Pd3Tl2SeS (R3m)

This crystal was modelled from Pd3Tl2Se2 (R-3m) by replacing 50% of the Se by S in an ordered pattern.

Our DFT code relaxed the cell in r2SCAN, with our DFT code's soft PAW datasets, plane waves to 500 eV, Gaussian smearing of 0.1 eV. A copy was also relaxed with the hybrid HSE06 (our DFT code) and PBEsol (our DFT code).

Computing times, on virtual CPUs of a shared AMD EPYC server
Method | k-points | One run
r2SCAN (our DFT code) | 8×8×8 | 88 s on 1 CPU
PBEsol (our DFT code) | 8×8×8 | 60 s on 1 CPU
rMS-RPBEl (VASP) | 8×8×8 | not given
r2SCAN+SOC (our DFT code) | 8×8×8 | 1.7 min on 2 CPUs
HSE06 (our DFT code) | 7×7×7 | 89 s on 8 CPUs
One run is the wall time to compute the 7-atom cell from scratch, at fixed geometry with those k-points, plus any analysis of its bands, orbitals and charges, which differs between methods.

The formation energy's elemental references include the S8 molecule. HSE06 tends to make a metal's bands too wide and its moments too large, so a GGA is often nearer to measurement. The density of states is a broadened average over interpolated bands, and can be 20% or more from the value at the Fermi level itself.

The crystal is trigonal (R3m). Its primitive cell in POSCAR format:
Pd3Tl2SeS
1.0
2.9337 1.6938 4.8622
-2.9337 1.6938 4.8622
0 -3.3875 4.8622
S Se Pd Tl
1 1 3 2
Direct
0.2812 0.2812 0.2812
0.715 0.715 0.715
0.0044 0.0044 0.5002
0.5002 0.0044 0.0044
0.0044 0.5002 0.0044
0.0011 0.0011 0.0011
0.4938 0.4938 0.4938

At 0 K, PBEsol finds no imaginary vibration at the zone centre.

Formation energy (eV/atom): r2SCAN gives −0.417, HSE06 gives −0.473, PBEsol gives −0.371
Volume per atom (Å³): r2SCAN gives 20.71, HSE06 gives 20.65, PBEsol gives 19.77
Bulk modulus (GPa): r2SCAN gives 58, HSE06 gives 55, PBEsol gives 69
Density of states within 0.4 eV of E_F (states/eV per atom): r2SCAN gives 0.52, HSE06 gives 0.40, PBEsol gives 0.51
Shear modulus (GPa): r2SCAN gives 16, HSE06 gives 10, PBEsol gives 19
Debye temperature from elasticity (K): r2SCAN gives 158, HSE06 gives 128, PBEsol gives 171

It has no band gap in r2SCAN. It has none in HSE06 either.